Crystal record: GeTeSe (P-3m1)

This crystal was modelled from SnSe2 (P-3m1) by making a 4 + 4 superlattice of Se and Te (0001) planes, then replacing Sn by Pt, then replacing Pt by Ge.

r2SCAN+rVV10: meta-GGA DFT (VASP), gave the structure
HSE06: hybrid DFT (VASP), at the r2SCAN+rVV10 geometry
rev-vdW-DF2: plane-wave DFT (Quantum ESPRESSO), relaxed for itself

Computing times, on virtual CPUs of a shared Intel Xeon server
Method | k-points | One run
r2SCAN+rVV10 (VASP) | 10×10×2 | not given
rev-vdW-DF2 (Quantum ESPRESSO) | 10×10×2 | 3.3 min on 8 CPUs
TM (VASP) | 10×10×2 | not given
HSE06 (VASP) | 10×10×2 | not given
One run is the wall time to compute the 12-atom cell from scratch, at fixed geometry with those k-points, plus any analysis of its bands, orbitals and charges, which differs between methods. HSE06 (VASP) takes its exact exchange from every second k-point along each axis.

The cell's proportions changed by 31% as it relaxed. HSE06 tends to make a metal's bands too wide and its moments too large, so a GGA is often nearer to measurement. The density of states is a broadened average over interpolated bands, and can be 20% or more from the value at the Fermi level itself.

Trigonal, P-3m1 (No. 164), with a = 3.707 Å, c = 25.869 Å
Te 2d (1/3, 2/3, 0.1996), 2d (2/3, 1/3, 0.0678)
Se 2d (2/3, 1/3, 0.3263), 2d (1/3, 2/3, 0.4431)
Ge 2c (0, 0, 0.2705), 1a (0, 0, 0), 1b (0, 0, 1/2)

Property | r2SCAN+rVV10 | HSE06 | rev-vdW-DF2
Formation energy (eV/atom) | −0.019 | n/a | −0.019
Volume per atom (Å³) | 25.65 | n/a | 24.86
Density of states within 0.4 eV of E_F (states/eV per atom) | 0.48 | 0.38 | 0.58

It has no band gap in r2SCAN+rVV10, and the states at the Fermi level are mainly Te p and Se p. It has none in HSE06 either.